Relaxed structures: Hf2Ga

In Hf2Ga, every Ga atom was replaced by Si or Ge. Each began in the structure of Hf2Ga, and the atoms and the lattice relaxed within its symmetry.

Hf2Ga (I4/mcm), relaxed in PBEsol (VASP):
{"group": "I4/mcm", "cell": {"a": 6.604, "c": 5.244}, "sites": [["Ga", "4a", 0, 0, 0.25], ["Hf", "8h", 0.154, 0.346, 0.5]]}

Hf2Ga (I4/mcm), relaxed in LDA (GPAW):
{"group": "I4/mcm", "cell": {"a": 6.558, "c": 5.208}, "sites": [["Ga", "4a", 0, 0, 0.25], ["Hf", "8h", 0.1535, 0.3465, 0.5]]}

Hf2Si (I4/mcm), held on the lattice of Hf2Ga, relaxed in PBEsol (VASP):
{"group": "I4/mcm", "cell": {"a": 6.604, "c": 5.244}, "sites": [["Hf", "8h", 0.1569, 0.3431, 0.5], ["Si", "4a", 0, 0, 0.25]]}

Hf2Si (I4/mcm), held on the lattice of Hf2Ga, relaxed in LDA (GPAW):
{"group": "I4/mcm", "cell": {"a": 6.558, "c": 5.208}, "sites": [["Hf", "8h", 0.157, 0.343, 0.5], ["Si", "4a", 0, 0, 0.25]]}
